Relaxed structures: ZnTe

In ZnTe, one Zn atom in 16 was replaced by Ti or Nb. All runs used one cell of 32 atoms, in which the atoms and the lattice relaxed.

ZnTe (F-43m), relaxed in r2SCAN+D3(BJ):
{"group": "F-43m", "cell": {"a": 6.076}, "sites": [["Te", "4c", 0.25, 0.25, 0.25], ["Zn", "4a", 0, 0, 0]]}

Ti substituting for Zn in ZnTe (F-43m), 1 in 16, spin-polarized, relaxed in r2SCAN:
{"group": "I-43m", "cell": {"a": 12.275}, "sites": [["Te", "8c", 0.1299, 0.1299, 0.8701], ["Te", "24g", 0.1241, 0.1241, 0.3746], ["Ti", "2a", 0, 0, 0], ["Zn", "6b", 0, 0, 0.5], ["Zn", "24g", 0.0003, 0.252, 0.748]]}

Ti substituting for Zn in ZnTe (F-43m), 1 in 16, spin-polarized, relaxed in PBEsol:
{"group": "I-43m", "cell": {"a": 12.171}, "sites": [["Te", "8c", 0.1285, 0.1285, 0.8715], ["Te", "24g", 0.1242, 0.1242, 0.3747], ["Ti", "2a", 0, 0, 0], ["Zn", "6b", 0, 0, 0.5], ["Zn", "24g", 0, 0.2517, 0.7483]]}

Ti substituting for Zn in ZnTe (F-43m), 1 in 16, spin-polarized, relaxed in r2SCAN+D3(BJ):
{"group": "I-43m", "cell": {"a": 12.199}, "sites": [["Te", "8c", 0.1299, 0.1299, 0.8701], ["Te", "24g", 0.1241, 0.1241, 0.3746], ["Ti", "2a", 0, 0, 0], ["Zn", "6b", 0, 0, 0.5], ["Zn", "24g", 0.0001, 0.252, 0.748]]}

Nb substituting for Zn in ZnTe (F-43m), 1 in 16, spin-polarized, relaxed in r2SCAN:
{"group": "I-43m", "cell": {"a": 12.283}, "sites": [["Nb", "2a", 0, 0, 0], ["Te", "8c", 0.1303, 0.1303, 0.8697], ["Te", "24g", 0.124, 0.124, 0.3745], ["Zn", "6b", 0, 0, 0.5], ["Zn", "24g", 0.0001, 0.2523, 0.2523]]}

Nb substituting for Zn in ZnTe (F-43m), 1 in 16, spin-polarized, relaxed in PBEsol:
{"group": "I-43m", "cell": {"a": 12.188}, "sites": [["Nb", "2a", 0, 0, 0], ["Te", "8c", 0.1293, 0.1293, 0.8707], ["Te", "24g", 0.1241, 0.1241, 0.3746], ["Zn", "6b", 0, 0, 0.5], ["Zn", "24g", 0.0005, 0.2521, 0.2521]]}

Nb substituting for Zn in ZnTe (F-43m), 1 in 16, spin-polarized, relaxed in r2SCAN+D3(BJ):
{"group": "I-43m", "cell": {"a": 12.206}, "sites": [["Nb", "2a", 0, 0, 0], ["Te", "8c", 0.1305, 0.1305, 0.8695], ["Te", "24g", 0.1239, 0.1239, 0.3745], ["Zn", "6b", 0, 0, 0.5], ["Zn", "24g", 0.0002, 0.2523, 0.2523]]}
